Relaxed structures: TiN

In TiN, every Ti atom was replaced by Al or In. Each began in the structure of TiN, and the atoms and the lattice relaxed within its symmetry.

AlN (Fm-3m), held on the lattice of TiN, relaxed in PBEsol (Quantum ESPRESSO):
{"group": "Fm-3m", "cell": {"a": 4.204}, "sites": [["Al", "4a", 0, 0, 0], ["N", "4b", 0, 0, 0.5]]}
